Magnetic moments of Hf9WFe3P (P63/mmc)

The starting structure is that of Hf9W4P (P63/mmc), with the W on one of its sites replaced by Fe.

VASP relaxed the atoms and the lattice in PBE, with PBE PAW potentials (P, Fe_pv, Hf_pv, W_sv), a 520 eV cutoff, Gaussian smearing of 0.1 eV and 4×4×3 k-points along the computed cell's own vectors. The spins are collinear and spin–orbit coupling is left out, so no moment has an orbital part. An atom's moment is the part within a sphere round it, so the atoms' moments needn't add up to the cell's. In a test, such moments on V to Ni lay typically 0.2 to 0.4 μB from measured ordered moments. In a test, a search of spin orders like the one below ended with antiparallel spins for three in four known antiferromagnets, and with parallel ones for seven in eight ferromagnets.

Computing times, on virtual CPUs of a shared server
Method | k-points | Work | Runs | Total CPU time
PBE (VASP) | 4×4×3 | 1 cell of 28 atoms, relaxed | 7 | 12 h
A total includes any relaxation, mostly from another method's geometry, and further runs for band edges, spin states, other properties or references, whose cells and meshes can differ.

The PBE formation energy is against the pure elements, each relaxed by the same method, and has no fitted corrections. In a test on known compounds, such values lay typically 0.05 eV per atom from measured enthalpies, and over 0.18 in one case of ten. It doesn't show whether the crystal is stable against other compounds.

Property | Method and value
Net spin moment of the 28-atom cell | PBE gives 0.00 μB
Formation energy | PBE gives −0.277 eV/atom
Volume | PBE gives 18.47 Å³ per atom

In PBE the state given has antiparallel spins that cancel, and no gap or one of under 0.1 eV. Its spins started with sizes of 3 μB on Fe. The crystal was first relaxed from a start with parallel spins, and two other patterns of signs were then tried at that geometry. The lower lay 13 meV per atom of Fe below the first state, so it was relaxed in its turn and is the one given. The first had parallel spins, with a net moment of 6.38 μB for this cell. An order that wasn't tried may lie lower. The relaxation kept the symmetry of the atoms and their starting spins. Any distortions of under 0.02 Å were then averaged out.

The crystal is hexagonal (P63/mmc). Its 28-atom cell in fractional coordinates:
a, b, c = 8.455, 8.455, 8.355 Å; α, β, γ = 90°, 90°, 120°
P 0.3333 0.6667 0.25
P 0.6667 0.3333 0.75
Fe 0.8932 0.1068 0.25
Fe 0.8932 0.7863 0.25
Fe 0.2137 0.1068 0.25
Fe 0.1068 0.8932 0.75
Fe 0.1068 0.2137 0.75
Fe 0.7863 0.8932 0.75
Hf 0.1949 0.8051 0.4496
Hf 0.1949 0.3899 0.4496
Hf 0.6101 0.8051 0.4496
Hf 0.8051 0.1949 0.5504
Hf 0.8051 0.6101 0.5504
Hf 0.3899 0.1949 0.5504
Hf 0.8051 0.1949 0.9496
Hf 0.8051 0.6101 0.9496
Hf 0.3899 0.1949 0.9496
Hf 0.1949 0.8051 0.0504
Hf 0.1949 0.3899 0.0504
Hf 0.6101 0.8051 0.0504
Hf 0.5385 0.4615 0.25
Hf 0.5385 0.0769 0.25
Hf 0.9231 0.4615 0.25
Hf 0.4615 0.5385 0.75
Hf 0.4615 0.9231 0.75
Hf 0.0769 0.5385 0.75
W 0 0 0.5
W 0 0 0

Spin moments in μB, in the same order of atoms:
PBE: 0.01 −0.01 1.36 1.36 1.36 −1.36 −1.36 −1.36 −0.03 −0.03 −0.03 0.03 0.03 0.03 0.03 0.03 0.03 −0.03 −0.03 −0.03 −0.15 −0.15 −0.15 0.15 0.15 0.15 0.00 0.00